Relaxed structures: W2MoGe3Si3

One point defect at a time was put into W2MoGe3Si3: Si vacancy (next to 3 Ge, 2 Mo, 2 Si and 3 W); Ge vacancy (next to 2 Ge, 2 Mo, 3 Si and 3 W). The perfect cell has 27 atoms. Its lattice was held, and the atoms relaxed.

W2MoGe3Si3 (Cm), relaxed in r2SCAN (VASP):
{"group": "Cm", "cell": {"a": 8.634, "b": 3.266, "c": 9.809, "beta": 112.21}, "sites": [["Ge", "2a", 0.1638, 0.5, 0.2174], ["Ge", "2a", 0.1659, 0.5, 0.889], ["Ge", "2a", 0.3348, 0, 0.4475], ["Mo", "2a", 0.497, 0.5, 0.9981], ["Si", "2a", 0.1625, 0.5, 0.5579], ["Si", "2a", 0.3361, 0, 0.7762], ["Si", "2a", 0.3402, 0, 0.1131], ["W", "2a", 0.4998, 0.5, 0.6672], ["W", "2a", 0.4999, 0.5, 0.3336]]}

W2MoGe3Si3 (Cm), relaxed in PBEsol (GPAW):
{"group": "Cm", "cell": {"a": 8.641, "b": 3.253, "c": 9.766, "beta": 112.1}, "sites": [["Ge", "2a", 0.1641, 0.5, 0.2173], ["Ge", "2a", 0.1663, 0.5, 0.8894], ["Ge", "2a", 0.3343, 0, 0.4472], ["Mo", "2a", 0.497, 0.5, 0.9981], ["Si", "2a", 0.1629, 0.5, 0.558], ["Si", "2a", 0.3358, 0, 0.7764], ["Si", "2a", 0.3397, 0, 0.1128], ["W", "2a", 0.4999, 0.5, 0.6673], ["W", "2a", 0.4999, 0.5, 0.3335]]}

A neutral Si vacancy (next to 3 Ge, 2 Mo, 2 Si and 3 W) in W2MoGe3Si3 (Cm), 27-atom cell, relaxed in r2SCAN (VASP):
26
Lattice="4.3168 4.8994 0.012 -4.3168 4.8994 -0.012 -3.7338 0 9.0711" pbc="T T T"
Mo -4.254 4.899 0.003
Ge 2.402 3.35 1.068
Ge -1.708 4.899 1.069
Ge 2.402 6.448 1.068
Si 0.583 1.69 2.018
Si 0.583 8.108 2.018
W -5.482 4.899 3.04
W -1.288 3.224 3.055
W -1.288 6.575 3.055
Si 1.254 3.322 3.928
Si 1.254 6.477 3.928
Si -3.072 4.899 3.98
Ge -0.611 4.899 4.941
Ge -0.626 1.647 5.025
Ge -0.626 8.151 5.025
W -2.486 3.265 6.038
W -2.486 6.533 6.038
W 1.824 4.899 6.054
Ge -4.349 1.619 7.108
Ge -4.341 4.899 7.104
Ge -4.349 8.18 7.108
Si -1.905 1.629 8.088
Si -1.958 4.899 8.102
Si -1.905 8.169 8.088
Mo -3.736 3.211 9.025
Mo -3.736 6.588 9.025

A neutral Si vacancy (next to 3 Ge, 2 Mo, 2 Si and 3 W) in W2MoGe3Si3 (Cm), 27-atom cell, relaxed in PBEsol (GPAW):
26
Lattice="4.3207 4.8798 0.021 -4.3207 4.8798 -0.021 -3.7181 0 9.0305" pbc="T T T"
Mo -4.262 4.88 -0.005
Ge 2.396 3.345 1.071
Ge -1.704 4.88 1.06
Ge 2.396 6.415 1.071
Si 0.59 1.672 2.006
Si 0.59 8.088 2.006
W -1.278 3.213 3.038
W -5.477 4.88 3.019
W -1.278 6.546 3.038
Si 1.259 3.317 3.905
Si 1.259 6.443 3.905
Si -3.064 4.88 3.961
Ge -0.602 4.88 4.933
Ge -0.613 1.643 5.009
Ge -0.613 8.117 5.009
W -2.475 3.252 6.012
W 1.84 4.88 6.037
W -2.475 6.508 6.012
Ge -4.337 1.612 7.073
Ge -4.333 4.88 7.068
Ge -4.337 8.148 7.073
Si -1.887 1.623 8.062
Si -1.942 4.88 8.065
Si -1.887 8.137 8.062
Mo -3.723 3.199 8.988
Mo -3.723 6.56 8.988

A neutral Ge vacancy (next to 2 Ge, 2 Mo, 3 Si and 3 W) in W2MoGe3Si3 (Cm), 27-atom cell, relaxed in r2SCAN (VASP):
26
Lattice="4.3168 4.8994 0.012 -4.3168 4.8994 -0.012 -3.7338 0 9.0711" pbc="T T T"
Mo -4.32 4.899 0.024
Mo 0.022 3.223 0.072
Mo 0.022 6.576 0.072
Ge -1.824 4.899 0.943
Ge 2.448 3.278 0.977
Ge 2.448 6.521 0.977
Si 0.584 1.637 2.031
Si 0.573 4.899 2.034
Si 0.584 8.162 2.031
W -1.239 3.261 3.037
W -5.555 4.899 3.013
W -1.239 6.537 3.037
Si -3.051 1.65 3.993
Si -3.064 4.899 4.044
Si -3.051 8.149 3.993
Ge -0.612 4.899 5.026
Ge -4.93 3.338 5.105
Ge -4.93 6.461 5.105
W -2.458 3.243 6.005
W 1.79 4.899 6.021
W -2.458 6.556 6.005
Ge -4.343 1.674 7.133
Ge -4.343 8.124 7.133
Si -6.17 3.363 7.973
Si -2.129 4.899 7.967
Si -6.17 6.436 7.973

A neutral Ge vacancy (next to 2 Ge, 2 Mo, 3 Si and 3 W) in W2MoGe3Si3 (Cm), 27-atom cell, relaxed in PBEsol (GPAW):
26
Lattice="4.3207 4.8798 0.021 -4.3207 4.8798 -0.021 -3.7181 0 9.0305" pbc="T T T"
Mo -4.319 4.88 0.014
Mo 0.021 3.211 0.067
Mo 0.021 6.549 0.067
Ge -1.824 4.88 0.943
Ge 2.451 3.265 0.97
Ge 2.451 6.495 0.97
Si 0.592 1.63 2.024
Si 0.583 4.88 2.026
Si 0.592 8.13 2.024
W -1.233 3.247 3.021
W -5.554 4.88 2.988
W -1.233 6.513 3.021
Si -3.051 1.644 3.973
Si -3.06 4.88 4.018
Si -3.051 8.116 3.973
Ge -0.606 4.88 5.01
Ge -4.922 3.331 5.088
Ge -4.922 6.429 5.088
W -2.451 3.23 5.981
W 1.8 4.88 6.003
W -2.451 6.53 5.981
Ge -4.334 1.658 7.099
Ge -4.334 8.102 7.099
Si -6.147 3.354 7.931
Si -2.121 4.88 7.934
Si -6.147 6.405 7.931
